Relaxed structures: InGa3Al2N6

Biaxial strain was applied to InGa3Al2N6 in the (001) plane. Positive strain is tensile. The atoms and the rest of the lattice relaxed, so that the only stress is the imposed one.

InGa3Al2N6 (P-4m2), -1.5% biaxial strain in the (001) plane, relaxed in PBE:
{"group": "P-4m2", "cell": {"a": 3.188, "c": 13.989}, "sites": [["Al", "2f", 0.5, 0.5, 0.1585], ["Ga", "1a", 0, 0, 0], ["Ga", "2e", 0, 0, 0.317], ["In", "1c", 0.5, 0.5, 0.5], ["N", "2g", 0, 0.5, 0.083], ["N", "2g", 0, 0.5, 0.3982], ["N", "2g", 0, 0.5, 0.7661]]}

InGa3Al2N6 (P-4m2), +1.5% biaxial strain in the (001) plane, relaxed in PBE:
{"group": "P-4m2", "cell": {"a": 3.285, "c": 13.534}, "sites": [["Al", "2f", 0.5, 0.5, 0.158], ["Ga", "1a", 0, 0, 0], ["Ga", "2e", 0, 0, 0.3159], ["In", "1c", 0.5, 0.5, 0.5], ["N", "2g", 0, 0.5, 0.0832], ["N", "2g", 0, 0.5, 0.3974], ["N", "2g", 0, 0.5, 0.7672]]}

InGa3Al2N6 (P-4m2), +3% biaxial strain in the (001) plane, relaxed in PBE:
{"group": "P-4m2", "cell": {"a": 3.334, "c": 13.29}, "sites": [["Al", "2f", 0.5, 0.5, 0.1578], ["Ga", "1a", 0, 0, 0], ["Ga", "2e", 0, 0, 0.3153], ["In", "1c", 0.5, 0.5, 0.5], ["N", "2g", 0, 0.5, 0.0833], ["N", "2g", 0, 0.5, 0.397], ["N", "2g", 0, 0.5, 0.7678]]}

InGa3Al2N6 (P-4m2), +3% biaxial strain in the (001) plane, other dimensions held, relaxed in PBE:
{"group": "P-4m2", "cell": {"a": 3.334, "c": 13.767}, "sites": [["Al", "2f", 0.5, 0.5, 0.1582], ["Ga", "1a", 0, 0, 0], ["Ga", "2e", 0, 0, 0.3163], ["In", "1c", 0.5, 0.5, 0.5], ["N", "2g", 0, 0.5, 0.0833], ["N", "2g", 0, 0.5, 0.3978], ["N", "2g", 0, 0.5, 0.7669]]}
